Relaxed structures: V2O5

The amount of Rh in V2O5 was varied, by putting it in place of one V atom in cells of 28 and 14 atoms. In each cell the atoms and the lattice relaxed.

Rh substituting for V in V2O5 (C2/c), 12.5% Rh, spin-polarized, relaxed in r2SCAN:
28
Lattice="-6 -2.288 -0.0688 1.1885 4.6257 -5.1276 1.2429 -4.6657 -5.1509" pbc="T T T"
V 0.391 -1.096 -8.989
O 2.09 -0.527 -9.028
O -0.456 0.298 -8.419
O -2.829 -0.259 -7.855
O 0.476 -2.074 -7.659
O -1.927 -2.626 -7.075
V -0.056 -3.521 -6.468
O -4.468 -1.781 -6.486
V -2.75 -1.211 -6.516
V -0.137 1.074 -6.405
O -1.073 -0.34 -5.861
O -3.448 -4.323 -5.289
O -3.456 0.29 -5.273
O -0.077 -2.599 -5.12
O -0.138 2.005 -5.08
O -2.486 -1.986 -4.481
O -2.501 2.651 -4.486
V -3.455 -3.378 -3.913
O -5.075 -2.813 -3.933
V -0.844 -1.119 -3.854
V -3.566 1.076 -3.841
O -1.642 0.288 -3.274
O -4.091 -0.231 -2.793
O -0.738 -2.061 -2.517
O -3.089 -2.645 -1.96
O 0.272 0.49 -1.313
Rh -3.907 -1.173 -1.141
O -2.225 -0.334 -0.684

Rh substituting for V in V2O5 (C2/c), 12.5% Rh, spin-polarized, relaxed in PBEsol:
28
Lattice="-5.9877 -2.2969 -0.0604 1.1948 4.639 -5.1103 1.2322 -4.6449 -5.1067" pbc="T T T"
O 2.094 -0.505 -8.963
V 0.407 -1.076 -8.939
O -0.462 0.323 -8.373
O -2.821 -0.245 -7.808
O 0.483 -2.059 -7.609
O -1.907 -2.623 -7.025
V -2.765 -1.199 -6.466
V -0.083 -3.505 -6.434
O -4.467 -1.759 -6.449
V -0.168 1.096 -6.388
O -1.071 -0.325 -5.826
O -3.444 -4.32 -5.238
O -3.43 0.276 -5.241
O -0.091 -2.562 -5.085
O -0.152 2.042 -5.058
O -2.478 -1.971 -4.452
O -2.492 2.653 -4.465
V -3.435 -3.358 -3.853
O -5.064 -2.805 -3.89
V -0.827 -1.109 -3.84
V -3.529 1.079 -3.805
O -1.642 0.31 -3.253
O -4.066 -0.229 -2.76
O -0.737 -2.056 -2.505
O -3.075 -2.661 -1.951
O 0.278 0.501 -1.299
Rh -3.915 -1.167 -1.117
O -2.223 -0.338 -0.685

Rh substituting for V in V2O5 (C2/c), 12.5% Rh, spin-polarized, relaxed in r2SCAN+rVV10:
28
Lattice="-5.9822 -2.2857 -0.0487 1.2043 4.6146 -5.0981 1.2479 -4.64 -5.1108" pbc="T T T"
O 2.113 -0.496 -8.962
V 0.425 -1.08 -8.916
O -0.438 0.319 -8.358
O -2.806 -0.27 -7.813
O 0.508 -2.043 -7.577
O -1.893 -2.629 -7.013
V -2.733 -1.207 -6.466
V -0.054 -3.501 -6.41
O -4.439 -1.787 -6.425
V -0.126 1.076 -6.355
O -1.053 -0.34 -5.814
O -3.434 -4.297 -5.256
O -3.431 0.296 -5.252
O -0.063 -2.586 -5.053
O -0.119 2.003 -5.022
O -2.467 -1.969 -4.439
O -2.479 2.645 -4.442
V -3.425 -3.357 -3.873
O -5.05 -2.785 -3.88
V -0.815 -1.105 -3.815
V -3.532 1.07 -3.81
O -1.635 0.305 -3.247
O -4.078 -0.25 -2.783
O -0.721 -2.038 -2.472
O -3.072 -2.652 -1.936
O 0.271 0.476 -1.305
Rh -3.902 -1.174 -1.125
O -2.219 -0.339 -0.675

Rh substituting for V in V2O5 (C2/c), 25% Rh, relaxed in r2SCAN (doubtful):
14
Lattice="-0.0393 4.6435 -0.0116 -1.1812 -0.0026 5.0894 6.1122 -2.3724 0.1275" pbc="T T T"
O 4.767 -0.31 0.121
O 2.351 0.304 0.735
V 3.994 1.182 1.359
O 5.749 1.795 1.361
V 1.18 3.446 1.419
O 3.212 2.575 1.945
O 0.741 2.102 2.399
O 4.113 0.21 2.69
O 1.72 -0.353 3.208
O 5.206 -1.881 3.92
V 3.62 -1.258 3.876
Rh 0.91 1.133 4.057
O 2.632 1.935 4.484
O 0.159 2.627 4.989

Rh substituting for V in V2O5 (C2/c), 25% Rh, relaxed in PBEsol:
14
Lattice="-0.0324 4.6369 -0.0102 -1.1734 -0.0028 5.0697 6.0848 -2.3602 0.13" pbc="T T T"
O 4.731 -0.283 0.116
O 2.338 0.304 0.735
V 4.001 1.194 1.345
O 5.73 1.797 1.37
V 1.208 3.443 1.421
O 3.189 2.588 1.936
O 0.748 2.096 2.406
O 4.103 0.206 2.673
O 1.725 -0.357 3.201
V 3.592 -1.246 3.849
O 5.187 -1.864 3.912
Rh 0.904 1.13 4.044
O 2.62 1.936 4.467
O 0.163 2.613 4.981

Rh substituting for V in V2O5 (C2/c), 25% Rh, relaxed in r2SCAN+rVV10:
14
Lattice="-0.0331 4.6211 -0.01 -1.1884 -0.0025 5.0624 6.0819 -2.3532 0.1111" pbc="T T T"
O 4.748 -0.303 0.131
O 2.337 0.308 0.732
V 3.989 1.191 1.347
O 5.725 1.815 1.344
V 1.187 3.424 1.401
O 3.184 2.586 1.919
O 0.729 2.073 2.361
O 4.1 0.229 2.685
O 1.711 -0.366 3.193
O 5.168 -1.882 3.884
V 3.584 -1.243 3.85
Rh 0.891 1.122 4.026
O 2.609 1.927 4.45
O 0.14 2.624 4.934

Rh substituting for V in V2O5 (C2/c), 25% Rh, relaxed in HSE06:
14
Lattice="-0.0894 4.6416 -0.017 -1.1424 0.0046 5.1182 6.2068 -2.4366 0.1933" pbc="T T T"
O 2.387 0.265 0.754
V 3.971 1.098 1.406
O 5.785 1.686 1.395
V 1.094 3.456 1.429
O 3.295 2.465 2.041
O 0.758 2.185 2.46
O 4.129 0.114 2.711
O 1.718 -0.268 3.227
O -0.852 0.533 3.807
V 3.798 -1.326 3.953
Rh 0.988 1.152 4.114
O 2.698 1.896 4.573
O 0.211 2.599 5.07
O 3.702 -0.382 5.241
